Relaxed structures: In3Ga5P2As6

Biaxial strain was applied to In3Ga5P2As6 in the (0001) plane. Positive strain is tensile. Indices refer to the conventional cell of the ordered crystal (R3m). The atoms and the rest of the lattice relaxed, so that the only stress is the imposed one.

In3Ga5P2As6 (R3m), relaxed in PBEsol:
{"group": "R3m", "cell": {"a": 4.074, "c": 80.249}, "sites": [["As", "3a", 0, 0, 0.0923], ["As", "3a", 0, 0, 0.2233], ["As", "3a", 0, 0, 0.4658], ["As", "3a", 0, 0, 0.5968], ["As", "3a", 0, 0, 0.8447], ["As", "3a", 0, 0, 0.9704], ["Ga", "3a", 0, 0, 0.001], ["Ga", "3a", 0, 0, 0.1227], ["Ga", "3a", 0, 0, 0.2537], ["Ga", "3a", 0, 0, 0.3725], ["Ga", "3a", 0, 0, 0.6273], ["In", "3a", 0, 0, 0.4985], ["In", "3a", 0, 0, 0.7462], ["In", "3a", 0, 0, 0.8772], ["P", "3a", 0, 0, 0.3431], ["P", "3a", 0, 0, 0.7146]]}

In3Ga5P2As6 (R3m), relaxed in r2SCAN+rVV10:
{"group": "R3m", "cell": {"a": 4.067, "c": 80.185}, "sites": [["As", "3a", 0, 0, 0.0924], ["As", "3a", 0, 0, 0.2233], ["As", "3a", 0, 0, 0.4658], ["As", "3a", 0, 0, 0.5967], ["As", "3a", 0, 0, 0.8447], ["As", "3a", 0, 0, 0.9704], ["Ga", "3a", 0, 0, 0.0009], ["Ga", "3a", 0, 0, 0.1227], ["Ga", "3a", 0, 0, 0.2536], ["Ga", "3a", 0, 0, 0.3724], ["Ga", "3a", 0, 0, 0.6272], ["In", "3a", 0, 0, 0.4986], ["In", "3a", 0, 0, 0.7463], ["In", "3a", 0, 0, 0.8773], ["P", "3a", 0, 0, 0.343], ["P", "3a", 0, 0, 0.7146]]}

In3Ga5P2As6 (R3m), relaxed in CAM-B3LYP:
{"group": "R3m", "cell": {"a": 4.081, "c": 80.53}, "sites": [["As", "3a", 0, 0, 0.0924], ["As", "3a", 0, 0, 0.2229], ["As", "3a", 0, 0, 0.4661], ["As", "3a", 0, 0, 0.5965], ["As", "3a", 0, 0, 0.8446], ["As", "3a", 0, 0, 0.9703], ["Ga", "3a", 0, 0, 0.0008], ["Ga", "3a", 0, 0, 0.1228], ["Ga", "3a", 0, 0, 0.2533], ["Ga", "3a", 0, 0, 0.3726], ["Ga", "3a", 0, 0, 0.6271], ["In", "3a", 0, 0, 0.4987], ["In", "3a", 0, 0, 0.7466], ["In", "3a", 0, 0, 0.8771], ["P", "3a", 0, 0, 0.3431], ["P", "3a", 0, 0, 0.7149]]}

In3Ga5P2As6 (R3m), relaxed in HSE06:
{"group": "R3m", "cell": {"a": 4.089, "c": 80.608}, "sites": [["As", "3a", 0, 0, 0.0924], ["As", "3a", 0, 0, 0.2231], ["As", "3a", 0, 0, 0.4659], ["As", "3a", 0, 0, 0.5966], ["As", "3a", 0, 0, 0.8447], ["As", "3a", 0, 0, 0.9704], ["Ga", "3a", 0, 0, 0.0009], ["Ga", "3a", 0, 0, 0.1227], ["Ga", "3a", 0, 0, 0.2535], ["Ga", "3a", 0, 0, 0.3725], ["Ga", "3a", 0, 0, 0.6272], ["In", "3a", 0, 0, 0.4986], ["In", "3a", 0, 0, 0.7464], ["In", "3a", 0, 0, 0.8772], ["P", "3a", 0, 0, 0.3431], ["P", "3a", 0, 0, 0.7147]]}

In3Ga5P2As6 (R3m), -0.8% biaxial strain in the (0001) plane, relaxed in r2SCAN:
{"group": "R3m", "cell": {"a": 4.051, "c": 80.775}, "sites": [["As", "3a", 0, 0, 0.0296], ["As", "3a", 0, 0, 0.1552], ["As", "3a", 0, 0, 0.4032], ["As", "3a", 0, 0, 0.5341], ["As", "3a", 0, 0, 0.7766], ["As", "3a", 0, 0, 0.9076], ["Ga", "3a", 0, 0, 0.3728], ["Ga", "3a", 0, 0, 0.6276], ["Ga", "3a", 0, 0, 0.7464], ["Ga", "3a", 0, 0, 0.8774], ["Ga", "3a", 0, 0, 0.9992], ["In", "3a", 0, 0, 0.1228], ["In", "3a", 0, 0, 0.2538], ["In", "3a", 0, 0, 0.5015], ["P", "3a", 0, 0, 0.2854], ["P", "3a", 0, 0, 0.657]]}

In3Ga5P2As6 (R3m), -0.8% biaxial strain in the (0001) plane, relaxed in PBEsol:
{"group": "R3m", "cell": {"a": 4.041, "c": 80.588}, "sites": [["As", "3a", 0, 0, 0.0295], ["As", "3a", 0, 0, 0.1552], ["As", "3a", 0, 0, 0.4031], ["As", "3a", 0, 0, 0.5342], ["As", "3a", 0, 0, 0.7766], ["As", "3a", 0, 0, 0.9076], ["Ga", "3a", 0, 0, 0.3727], ["Ga", "3a", 0, 0, 0.6276], ["Ga", "3a", 0, 0, 0.7463], ["Ga", "3a", 0, 0, 0.8774], ["Ga", "3a", 0, 0, 0.999], ["In", "3a", 0, 0, 0.1229], ["In", "3a", 0, 0, 0.2539], ["In", "3a", 0, 0, 0.5016], ["P", "3a", 0, 0, 0.2854], ["P", "3a", 0, 0, 0.6569]]}

In3Ga5P2As6 (R3m), -0.8% biaxial strain in the (0001) plane, relaxed in CAM-B3LYP:
{"group": "R3m", "cell": {"a": 4.049, "c": 80.816}, "sites": [["As", "3a", 0, 0, 0.0925], ["As", "3a", 0, 0, 0.2231], ["As", "3a", 0, 0, 0.4661], ["As", "3a", 0, 0, 0.5966], ["As", "3a", 0, 0, 0.8447], ["As", "3a", 0, 0, 0.9704], ["Ga", "3a", 0, 0, 0.0008], ["Ga", "3a", 0, 0, 0.1227], ["Ga", "3a", 0, 0, 0.2533], ["Ga", "3a", 0, 0, 0.3725], ["Ga", "3a", 0, 0, 0.627], ["In", "3a", 0, 0, 0.4986], ["In", "3a", 0, 0, 0.7465], ["In", "3a", 0, 0, 0.8771], ["P", "3a", 0, 0, 0.3431], ["P", "3a", 0, 0, 0.7149]]}

In3Ga5P2As6 (R3m), -0.8% biaxial strain in the (0001) plane, relaxed in HSE06:
{"group": "R3m", "cell": {"a": 4.056, "c": 80.919}, "sites": [["As", "3a", 0, 0, 0.0924], ["As", "3a", 0, 0, 0.2232], ["As", "3a", 0, 0, 0.466], ["As", "3a", 0, 0, 0.5967], ["As", "3a", 0, 0, 0.8448], ["As", "3a", 0, 0, 0.9705], ["Ga", "3a", 0, 0, 0.0009], ["Ga", "3a", 0, 0, 0.1227], ["Ga", "3a", 0, 0, 0.2535], ["Ga", "3a", 0, 0, 0.3725], ["Ga", "3a", 0, 0, 0.6272], ["In", "3a", 0, 0, 0.4985], ["In", "3a", 0, 0, 0.7463], ["In", "3a", 0, 0, 0.8771], ["P", "3a", 0, 0, 0.3431], ["P", "3a", 0, 0, 0.7147]]}

In3Ga5P2As6 (R3m), +0.8% biaxial strain in the (0001) plane, relaxed in r2SCAN:
{"group": "R3m", "cell": {"a": 4.116, "c": 80.154}, "sites": [["As", "3a", 0, 0, 0.0297], ["As", "3a", 0, 0, 0.1554], ["As", "3a", 0, 0, 0.4034], ["As", "3a", 0, 0, 0.5342], ["As", "3a", 0, 0, 0.7769], ["As", "3a", 0, 0, 0.9077], ["Ga", "3a", 0, 0, 0.3727], ["Ga", "3a", 0, 0, 0.6275], ["Ga", "3a", 0, 0, 0.7464], ["Ga", "3a", 0, 0, 0.8772], ["Ga", "3a", 0, 0, 0.9991], ["In", "3a", 0, 0, 0.1227], ["In", "3a", 0, 0, 0.2535], ["In", "3a", 0, 0, 0.5013], ["P", "3a", 0, 0, 0.2854], ["P", "3a", 0, 0, 0.657]]}

In3Ga5P2As6 (R3m), +0.8% biaxial strain in the (0001) plane, relaxed in PBEsol:
{"group": "R3m", "cell": {"a": 4.107, "c": 79.914}, "sites": [["As", "3a", 0, 0, 0.0922], ["As", "3a", 0, 0, 0.2231], ["As", "3a", 0, 0, 0.4657], ["As", "3a", 0, 0, 0.5967], ["As", "3a", 0, 0, 0.8446], ["As", "3a", 0, 0, 0.9704], ["Ga", "3a", 0, 0, 0.0011], ["Ga", "3a", 0, 0, 0.1227], ["Ga", "3a", 0, 0, 0.2537], ["Ga", "3a", 0, 0, 0.3726], ["Ga", "3a", 0, 0, 0.6274], ["In", "3a", 0, 0, 0.4986], ["In", "3a", 0, 0, 0.7464], ["In", "3a", 0, 0, 0.8773], ["P", "3a", 0, 0, 0.343], ["P", "3a", 0, 0, 0.7145]]}

In3Ga5P2As6 (R3m), +0.8% biaxial strain in the (0001) plane, relaxed in CAM-B3LYP:
{"group": "R3m", "cell": {"a": 4.114, "c": 80.255}, "sites": [["As", "3a", 0, 0, 0.0298], ["As", "3a", 0, 0, 0.1554], ["As", "3a", 0, 0, 0.4036], ["As", "3a", 0, 0, 0.534], ["As", "3a", 0, 0, 0.7772], ["As", "3a", 0, 0, 0.9076], ["Ga", "3a", 0, 0, 0.3729], ["Ga", "3a", 0, 0, 0.6274], ["Ga", "3a", 0, 0, 0.7467], ["Ga", "3a", 0, 0, 0.8771], ["Ga", "3a", 0, 0, 0.9992], ["In", "3a", 0, 0, 0.1228], ["In", "3a", 0, 0, 0.2533], ["In", "3a", 0, 0, 0.5011], ["P", "3a", 0, 0, 0.2851], ["P", "3a", 0, 0, 0.6569]]}

In3Ga5P2As6 (R3m), +0.8% biaxial strain in the (0001) plane, relaxed in HSE06:
{"group": "R3m", "cell": {"a": 4.121, "c": 80.305}, "sites": [["As", "3a", 0, 0, 0.0297], ["As", "3a", 0, 0, 0.1554], ["As", "3a", 0, 0, 0.4035], ["As", "3a", 0, 0, 0.5341], ["As", "3a", 0, 0, 0.777], ["As", "3a", 0, 0, 0.9077], ["Ga", "3a", 0, 0, 0.3728], ["Ga", "3a", 0, 0, 0.6274], ["Ga", "3a", 0, 0, 0.7465], ["Ga", "3a", 0, 0, 0.8772], ["Ga", "3a", 0, 0, 0.999], ["In", "3a", 0, 0, 0.1228], ["In", "3a", 0, 0, 0.2535], ["In", "3a", 0, 0, 0.5012], ["P", "3a", 0, 0, 0.2853], ["P", "3a", 0, 0, 0.6569]]}

In3Ga5P2As6 (R3m), +1.6% biaxial strain in the (0001) plane, relaxed in r2SCAN:
{"group": "R3m", "cell": {"a": 4.149, "c": 79.854}, "sites": [["As", "3a", 0, 0, 0.0922], ["As", "3a", 0, 0, 0.223], ["As", "3a", 0, 0, 0.4658], ["As", "3a", 0, 0, 0.5965], ["As", "3a", 0, 0, 0.8445], ["As", "3a", 0, 0, 0.9702], ["Ga", "3a", 0, 0, 0.001], ["Ga", "3a", 0, 0, 0.1228], ["Ga", "3a", 0, 0, 0.2536], ["Ga", "3a", 0, 0, 0.3726], ["Ga", "3a", 0, 0, 0.6273], ["In", "3a", 0, 0, 0.4988], ["In", "3a", 0, 0, 0.7466], ["In", "3a", 0, 0, 0.8774], ["P", "3a", 0, 0, 0.343], ["P", "3a", 0, 0, 0.7146]]}

In3Ga5P2As6 (R3m), +1.6% biaxial strain in the (0001) plane, relaxed in PBEsol:
{"group": "R3m", "cell": {"a": 4.139, "c": 79.578}, "sites": [["As", "3a", 0, 0, 0.0297], ["As", "3a", 0, 0, 0.1555], ["As", "3a", 0, 0, 0.4034], ["As", "3a", 0, 0, 0.5343], ["As", "3a", 0, 0, 0.777], ["As", "3a", 0, 0, 0.9079], ["Ga", "3a", 0, 0, 0.3726], ["Ga", "3a", 0, 0, 0.6273], ["Ga", "3a", 0, 0, 0.7463], ["Ga", "3a", 0, 0, 0.8772], ["Ga", "3a", 0, 0, 0.9988], ["In", "3a", 0, 0, 0.1226], ["In", "3a", 0, 0, 0.2535], ["In", "3a", 0, 0, 0.5012], ["P", "3a", 0, 0, 0.2855], ["P", "3a", 0, 0, 0.657]]}

In3Ga5P2As6 (R3m), +1.6% biaxial strain in the (0001) plane, relaxed in r2SCAN+rVV10:
{"group": "R3m", "cell": {"a": 4.132, "c": 79.552}, "sites": [["As", "3a", 0, 0, 0.0298], ["As", "3a", 0, 0, 0.1555], ["As", "3a", 0, 0, 0.4035], ["As", "3a", 0, 0, 0.5342], ["As", "3a", 0, 0, 0.777], ["As", "3a", 0, 0, 0.9077], ["Ga", "3a", 0, 0, 0.3727], ["Ga", "3a", 0, 0, 0.6274], ["Ga", "3a", 0, 0, 0.7464], ["Ga", "3a", 0, 0, 0.8771], ["Ga", "3a", 0, 0, 0.999], ["In", "3a", 0, 0, 0.1226], ["In", "3a", 0, 0, 0.2534], ["In", "3a", 0, 0, 0.5012], ["P", "3a", 0, 0, 0.2854], ["P", "3a", 0, 0, 0.6571]]}

In3Ga5P2As6 (R3m), +1.6% biaxial strain in the (0001) plane, relaxed in CAM-B3LYP:
{"group": "R3m", "cell": {"a": 4.147, "c": 79.988}, "sites": [["As", "3a", 0, 0, 0.0923], ["As", "3a", 0, 0, 0.2227], ["As", "3a", 0, 0, 0.466], ["As", "3a", 0, 0, 0.5963], ["As", "3a", 0, 0, 0.8445], ["As", "3a", 0, 0, 0.9701], ["Ga", "3a", 0, 0, 0.0009], ["Ga", "3a", 0, 0, 0.1229], ["Ga", "3a", 0, 0, 0.2533], ["Ga", "3a", 0, 0, 0.3727], ["Ga", "3a", 0, 0, 0.6271], ["In", "3a", 0, 0, 0.499], ["In", "3a", 0, 0, 0.7469], ["In", "3a", 0, 0, 0.8773], ["P", "3a", 0, 0, 0.3431], ["P", "3a", 0, 0, 0.7149]]}

In3Ga5P2As6 (R3m), +1.6% biaxial strain in the (0001) plane, relaxed in HSE06:
{"group": "R3m", "cell": {"a": 4.154, "c": 80.01}, "sites": [["As", "3a", 0, 0, 0.0298], ["As", "3a", 0, 0, 0.1555], ["As", "3a", 0, 0, 0.4036], ["As", "3a", 0, 0, 0.5341], ["As", "3a", 0, 0, 0.7772], ["As", "3a", 0, 0, 0.9078], ["Ga", "3a", 0, 0, 0.3728], ["Ga", "3a", 0, 0, 0.6273], ["Ga", "3a", 0, 0, 0.7465], ["Ga", "3a", 0, 0, 0.8771], ["Ga", "3a", 0, 0, 0.999], ["In", "3a", 0, 0, 0.1227], ["In", "3a", 0, 0, 0.2533], ["In", "3a", 0, 0, 0.5011], ["P", "3a", 0, 0, 0.2853], ["P", "3a", 0, 0, 0.657]]}

In3Ga5P2As6 (R3m), +1.6% biaxial strain in the (0001) plane, other dimensions held, relaxed in r2SCAN:
{"group": "R3m", "cell": {"a": 4.149, "c": 80.463}, "sites": [["As", "3a", 0, 0, 0.0923], ["As", "3a", 0, 0, 0.223], ["As", "3a", 0, 0, 0.4658], ["As", "3a", 0, 0, 0.5966], ["As", "3a", 0, 0, 0.8446], ["As", "3a", 0, 0, 0.9703], ["Ga", "3a", 0, 0, 0.0009], ["Ga", "3a", 0, 0, 0.1228], ["Ga", "3a", 0, 0, 0.2535], ["Ga", "3a", 0, 0, 0.3726], ["Ga", "3a", 0, 0, 0.6272], ["In", "3a", 0, 0, 0.4988], ["In", "3a", 0, 0, 0.7466], ["In", "3a", 0, 0, 0.8773], ["P", "3a", 0, 0, 0.343], ["P", "3a", 0, 0, 0.7147]]}

In3Ga5P2As6 (R3m), +1.6% biaxial strain in the (0001) plane, other dimensions held, relaxed in PBEsol:
{"group": "R3m", "cell": {"a": 4.139, "c": 80.249}, "sites": [["As", "3a", 0, 0, 0.0297], ["As", "3a", 0, 0, 0.1555], ["As", "3a", 0, 0, 0.4034], ["As", "3a", 0, 0, 0.5342], ["As", "3a", 0, 0, 0.777], ["As", "3a", 0, 0, 0.9078], ["Ga", "3a", 0, 0, 0.3727], ["Ga", "3a", 0, 0, 0.6274], ["Ga", "3a", 0, 0, 0.7464], ["Ga", "3a", 0, 0, 0.8772], ["Ga", "3a", 0, 0, 0.9989], ["In", "3a", 0, 0, 0.1227], ["In", "3a", 0, 0, 0.2535], ["In", "3a", 0, 0, 0.5013], ["P", "3a", 0, 0, 0.2854], ["P", "3a", 0, 0, 0.657]]}

In3Ga5P2As6 (R3m), +1.6% biaxial strain in the (0001) plane, other dimensions held, relaxed in CAM-B3LYP:
{"group": "R3m", "cell": {"a": 4.147, "c": 80.53}, "sites": [["As", "3a", 0, 0, 0.0924], ["As", "3a", 0, 0, 0.2227], ["As", "3a", 0, 0, 0.466], ["As", "3a", 0, 0, 0.5964], ["As", "3a", 0, 0, 0.8445], ["As", "3a", 0, 0, 0.9702], ["Ga", "3a", 0, 0, 0.0008], ["Ga", "3a", 0, 0, 0.1229], ["Ga", "3a", 0, 0, 0.2533], ["Ga", "3a", 0, 0, 0.3727], ["Ga", "3a", 0, 0, 0.627], ["In", "3a", 0, 0, 0.4989], ["In", "3a", 0, 0, 0.7468], ["In", "3a", 0, 0, 0.8772], ["P", "3a", 0, 0, 0.3431], ["P", "3a", 0, 0, 0.715]]}

In3Ga5P2As6 (R3m), +1.6% biaxial strain in the (0001) plane, other dimensions held, relaxed in HSE06:
{"group": "R3m", "cell": {"a": 4.154, "c": 80.608}, "sites": [["As", "3a", 0, 0, 0.0297], ["As", "3a", 0, 0, 0.1555], ["As", "3a", 0, 0, 0.4035], ["As", "3a", 0, 0, 0.5341], ["As", "3a", 0, 0, 0.7771], ["As", "3a", 0, 0, 0.9077], ["Ga", "3a", 0, 0, 0.3728], ["Ga", "3a", 0, 0, 0.6273], ["Ga", "3a", 0, 0, 0.7466], ["Ga", "3a", 0, 0, 0.8772], ["Ga", "3a", 0, 0, 0.999], ["In", "3a", 0, 0, 0.1227], ["In", "3a", 0, 0, 0.2534], ["In", "3a", 0, 0, 0.5012], ["P", "3a", 0, 0, 0.2852], ["P", "3a", 0, 0, 0.6569]]}
